Relaxed structures: K2SiF6

Films of K2SiF6 with (110) faces were cut to different thicknesses. Each has the bulk's composition, and bare surfaces. The in-plane lattice was held at the bulk's, and all atoms relaxed.

The (110) surface of K2SiF6 (Fm-3m), 5.8 Å film, relaxed in PBE (GPAW):
18
Lattice="8.2607 0 0 0 5.8412 0 0 0 18.3537" pbc="T T F"
F 4.13 1.667 6.658
F 4.13 4.174 6.658
K 2.225 0 7.804
K 6.036 0 7.804
Si 4.13 2.921 7.816
F 2.403 2.921 7.859
F 5.858 2.921 7.859
F 4.13 1.71 9.09
F 4.13 4.131 9.09
F 0 1.21 9.264
F 0 4.631 9.264
Si 0 0 10.538
F 1.727 0 10.495
F 6.533 0 10.495
K 1.906 2.921 10.549
K 6.355 2.921 10.549
F 0 1.253 11.696
F 0 4.588 11.696

The (110) surface of K2SiF6 (Fm-3m), 8.8 Å film, relaxed in PBE (GPAW):
27
Lattice="8.2607 0 0 0 5.8412 0 0 0 21.2742" pbc="T T F"
F 4.13 1.666 6.579
F 4.13 4.175 6.579
Si 4.13 2.921 7.732
K 2.242 0 7.823
K 6.018 0 7.823
F 2.401 2.921 7.792
F 5.859 2.921 7.792
F 4.13 1.702 9.001
F 4.13 4.139 9.001
F 0 1.216 9.409
F 0 4.626 9.409
Si 0 0 10.637
F 1.728 0 10.637
F 6.533 0 10.637
K 2.095 2.921 10.637
K 6.166 2.921 10.637
F 0 1.216 11.865
F 0 4.626 11.865
F 4.13 1.702 12.273
F 4.13 4.139 12.273
K 2.242 0 13.451
K 6.018 0 13.451
F 2.401 2.921 13.482
Si 4.13 2.921 13.542
F 5.859 2.921 13.482
F 4.13 1.666 14.695
F 4.13 4.175 14.695

The (110) surface of K2SiF6 (Fm-3m), 11.7 Å film, relaxed in PBE (GPAW):
36
Lattice="8.2607 0 0 0 5.8412 0 0 0 24.1948" pbc="T T F"
F 4.13 1.667 6.594
F 4.13 4.174 6.594
K 2.241 0 7.799
K 6.02 0 7.799
F 2.403 2.921 7.807
Si 4.13 2.921 7.751
F 5.858 2.921 7.807
F 4.13 1.703 9.02
F 4.13 4.138 9.02
F 0 1.214 9.329
F 0 4.628 9.329
Si 0 0 10.559
F 1.728 0 10.569
F 6.533 0 10.569
K 2.086 2.921 10.642
K 6.175 2.921 10.642
F 0 1.224 11.777
F 0 4.617 11.777
F 4.13 1.696 12.418
F 4.13 4.145 12.418
K 2.045 0 13.552
K 6.216 0 13.552
F 2.403 2.921 13.626
Si 4.13 2.921 13.636
F 5.858 2.921 13.626
F 4.13 1.707 14.866
F 4.13 4.134 14.866
F 0 1.217 15.175
F 0 4.624 15.175
Si 0 0 16.444
F 1.727 0 16.387
F 6.533 0 16.387
K 1.89 2.921 16.396
K 6.371 2.921 16.396
F 0 1.254 17.601
F 0 4.588 17.601
